Relaxed structures: MoTe2

A uniaxial stress strained a sheet of MoTe2 in its plane, at right angles to a shortest lattice vector. Positive strain is tensile. The atoms and the rest of the lattice relaxed, so that the only stress is the imposed one.

A sheet of MoTe2, relaxed in PBE (ABINIT):
6
Lattice="0 3.4877 0 -6.3612 0 0 0 0 17.1281" pbc="T T F"
Te -0.503 2.616 6.483
Te -3.632 0.872 7.085
Mo -1.143 0.872 8.464
Mo -5.218 2.616 8.664
Te -2.729 2.616 10.043
Te -5.858 0.872 10.645

A sheet of MoTe2, -2% uniaxial strain in its plane, at right angles to a shortest lattice vector, relaxed in PBE (ABINIT):
6
Lattice="0 3.5159 0 -6.2332 0 0 0 0 17.1281" pbc="T T F"
Te -0.502 2.637 6.474
Te -3.575 0.879 7.075
Mo -1.117 0.879 8.458
Mo -5.116 2.637 8.67
Te -2.658 2.637 10.053
Te -5.731 0.879 10.654

A sheet of MoTe2, -1% uniaxial strain in its plane, at right angles to a shortest lattice vector, relaxed in PBE (ABINIT):
6
Lattice="0 3.5018 0 -6.2968 0 0 0 0 17.1281" pbc="T T F"
Te -0.502 2.626 6.478
Te -3.603 0.875 7.081
Mo -1.129 0.875 8.46
Mo -5.167 2.626 8.668
Te -2.694 2.626 10.047
Te -5.795 0.875 10.65

A sheet of MoTe2, +1% uniaxial strain in its plane, at right angles to a shortest lattice vector, relaxed in PBE (ABINIT):
6
Lattice="0 3.4683 0 -6.424 0 0 0 0 17.1281" pbc="T T F"
Te -0.504 2.601 6.488
Te -3.66 0.867 7.085
Mo -1.16 0.867 8.47
Mo -5.264 2.601 8.658
Te -2.764 2.601 10.043
Te -5.92 0.867 10.64

A sheet of MoTe2, +2% uniaxial strain in its plane, at right angles to a shortest lattice vector, relaxed in PBE (ABINIT):
6
Lattice="0 3.4409 0 -6.4876 0 0 0 0 17.1281" pbc="T T F"
Te -0.505 2.581 6.494
Te -3.686 0.86 7.08
Mo -1.179 0.86 8.479
Mo -5.308 2.581 8.649
Te -2.801 2.581 10.048
Te -5.983 0.86 10.635

A sheet of MoTe2, +2% uniaxial strain in its plane, at right angles to a shortest lattice vector, other dimensions held, relaxed in PBE (ABINIT):
6
Lattice="0 3.488 0 -6.4876 0 0 0 0 17.1281" pbc="T T F"
Te -0.508 2.616 6.5
Te -3.696 0.872 7.096
Mo -1.174 0.872 8.47
Mo -5.314 2.616 8.658
Te -2.791 2.616 10.032
Te -5.98 0.872 10.628
